Relaxed structures: MgZn2O3

The amount of Ga in MgZn2O3 was varied, by putting it in place of one Zn atom (site 1 of 4) in cells of 36 and 12 atoms. In each cell the atoms and the lattice relaxed.

Ga substituting for Zn (site 1 of 4) in MgZn2O3 (P3m1), 8.33% Ga, relaxed in PBE:
{"group": "P31m", "cell": {"a": 5.72, "c": 15.721}, "sites": [["Ga", "1a", 0, 0, 0.8344], ["Mg", "3c", 0, 0.664, 0.6679], ["Mg", "3c", 0, 0.6675, 0.0048], ["O", "1a", 0, 0, 0.0369], ["O", "1a", 0, 0, 0.3711], ["O", "1a", 0, 0, 0.713], ["O", "2b", "1/3", "2/3", 0.0353], ["O", "2b", "1/3", "2/3", 0.3721], ["O", "2b", "1/3", "2/3", 0.7071], ["O", "3c", 0, 0.6661, 0.203], ["O", "3c", 0, 0.6682, 0.5424], ["O", "3c", 0, 0.6831, 0.8732], ["Zn", "1a", 0, 0, 0.1669], ["Zn", "1a", 0, 0, 0.4981], ["Zn", "2b", "1/3", "2/3", 0.1661], ["Zn", "2b", "1/3", "2/3", 0.4994], ["Zn", "2b", "1/3", "2/3", 0.8334], ["Zn", "3c", 0, 0.666, 0.3324]]}

Ga substituting for Zn (site 1 of 4) in MgZn2O3 (P3m1), 25% Ga, relaxed in PBE:
12
Lattice="1.6671 -2.8876 0 -3.3343 0 0 0 0 -15.6966" pbc="T T T"
O -1.667 -0.963 -13.685
Ga 0 -1.925 -13.095
O 0 -1.925 -11.142
Mg -1.667 -0.963 -10.455
O -1.667 -0.963 -8.502
Zn 0 -1.925 -7.806
O 0 -1.925 -5.809
Zn -1.667 -0.963 -5.216
O -1.667 -0.963 -3.162
Zn 0 -1.925 -2.649
O 0 -1.925 -0.57
Mg -1.667 -0.963 -0.15
